Relaxed structures: Fe2CoNiB2

In Fe2CoNiB2, every Co atom was replaced by Mn, Ru, Pd or Pt. Each began in the structure of Fe2CoNiB2, and the atoms and the lattice relaxed within its symmetry.

Fe2PdNiB2 (Fmm2), held on the lattice of Fe2CoNiB2, spin-polarized, relaxed in PBE (GPAW):
{"group": "Fmm2", "cell": {"a": 4.21, "b": 7.038, "c": 7.244}, "sites": [["B", "8b", 0.25, 0.25, 0.2441], ["Fe", "8c", 0, 0.1687, 0.5009], ["Ni", "4a", 0, 0, 0.1712], ["Pd", "4a", 0, 0, 0.8388]]}
